Monoclinic HfZr7B4N4 from first principles

This crystal was built from Hf2BN (Cmcm) by replacing 87.5% of the Hf by Sn in an ordered pattern, then replacing Sn by Zr.

Method
The geometry is from r2SCAN (VASP, 520 eV cutoff) under symmetry constraints. Single-point runs followed with the hybrid HSE06 (VASP). Values from PBEsol (Quantum ESPRESSO) follow a separate relaxation.

Computing times, on virtual CPUs of a shared Intel Xeon server
Method | k-points | One run
r2SCAN (VASP) | 6×6×2 | not given
r2SCAN (GPAW) | 6×6×2 | 48 min on 8 CPUs
PBEsol (Quantum ESPRESSO) | 6×6×2 | not given
TPSS (VASP) | 6×6×2 | not given
OFR2 (VASP) | 6×6×2 | not given
HSE06 (VASP) | 10×10×4 | not given
One run is the wall time to compute the 16-atom cell from scratch, at fixed geometry with those k-points, plus any analysis of its bands, orbitals and charges, which differs between methods. HSE06 (VASP) takes its exact exchange from every second k-point along each axis.

The cell's proportions changed by 38% as it relaxed. HSE06 tends to make a metal's bands too wide and its moments too large, so a GGA is often nearer to measurement. The density of states is a broadened average over interpolated bands, and can be 20% or more from the value at the Fermi level itself.

Structure
The crystal is monoclinic (Cm). Its primitive cell in POSCAR format:
HfZr7B4N4
1.0
-3.3685 -0.0022 3.2044
3.3685 0.0022 3.2044
1.6914 9.493 0
B N Zr Hf
4 4 7 1
Direct
0.3631 0.8868 0.9531
0.8632 0.3869 0.9531
0.1365 0.6135 0.0466
0.6368 0.1132 0.0456
0.2199 0.0303 0.3798
0.7197 0.5301 0.3798
0.2802 0.4698 0.6209
0.7796 0.9704 0.6169
0.1612 0.0886 0.1446
0.6614 0.5888 0.1446
0.3387 0.4113 0.8553
0.8385 0.9115 0.8548
0.2784 0.9719 0.6134
0.7781 0.4716 0.6134
0.2223 0.5277 0.3888
0.7225 0.0275 0.3895

Properties
Property | Method and value
Formation energy (eV/atom) | r2SCAN gives −1.388, PBEsol gives −1.389
Volume per atom (Å³) | r2SCAN gives 12.81, PBEsol gives 12.53
Density of states within 0.4 eV of E_F (states/eV per atom) | HSE06 gives 0.23

It has no band gap in r2SCAN. It has none in HSE06 either.

Stability
At 0 K, the machine-learned potential PET-OMat-S finds no imaginary vibration in a supercell of 64 atoms.